Relaxed structures: CaGa2As2

Films of CaGa2As2 with (11-20) faces were cut to different thicknesses. Each has the bulk's composition, and bare surfaces. Indices refer to the conventional cell of the ordered crystal (R-3m). The in-plane lattice was held at the bulk's, and all atoms relaxed.

CaGa2As2 (R-3m), relaxed in PBE (VASP):
{"group": "R-3m", "cell": {"a": 4.038, "c": 25.213}, "sites": [["As", "6c", 0, 0, 0.2569], ["Ca", "3a", 0, 0, 0], ["Ga", "6c", 0, 0, 0.451]]}

The (11-20) surface of CaGa2As2 (R-3m), 4.0 Å film, relaxed in PBE (VASP):
10
Lattice="8.7215 -0.0036 0 -1.8667 6.7401 0 0 0 15.0221" pbc="T T F"
As 1.462 1.679 6.388
As 5.393 5.057 6.388
Ca -0.933 3.37 6.742
Ga 5.589 0.002 7.031
Ga 1.266 6.734 7.031
Ga 2.199 3.364 7.991
Ga 4.656 3.372 7.991
Ca 0 0 8.28
As 6.326 1.687 8.635
As 0.529 5.049 8.635

The (11-20) surface of CaGa2As2 (R-3m), 6.1 Å film, relaxed in PBE (VASP):
15
Lattice="8.7215 -0.0036 0 -1.8667 6.7401 0 0 0 17.0441" pbc="T T F"
As 1.468 1.777 6.384
As 5.387 4.959 6.384
Ca -0.933 3.37 6.601
Ga 3.108 0.094 6.725
Ga 3.747 6.642 6.725
Ca 0 0 8.522
As 6.157 1.69 8.522
Ga 2.264 2.919 8.522
Ga 4.591 3.817 8.522
As 0.698 5.046 8.522
Ga 3.108 0.094 10.319
Ga 3.747 6.642 10.319
Ca -0.933 3.37 10.443
As 1.468 1.777 10.66
As 5.387 4.959 10.66

The (11-20) surface of CaGa2As2 (R-3m), 8.1 Å film, relaxed in PBE (VASP):
20
Lattice="8.7215 -0.0036 0 -1.8667 6.7401 0 0 0 19.0662" pbc="T T F"
As 1.461 1.741 6.357
As 5.394 4.996 6.357
Ca -0.933 3.37 6.69
Ga 3.122 0.078 6.853
Ga 3.733 6.659 6.853
Ca 0 0 8.344
Ga 2.235 3.036 8.365
Ga 4.62 3.701 8.365
As 6.224 1.696 8.535
As 0.631 5.041 8.535
As 1.564 1.671 10.531
As 5.291 5.066 10.531
Ga 5.553 0.331 10.701
Ca -0.933 3.37 10.723
Ga 1.301 6.406 10.701
Ga 4.666 3.289 12.213
Ga 2.189 3.448 12.213
Ca 0 0 12.376
As 6.327 1.626 12.71
As 0.528 5.111 12.71
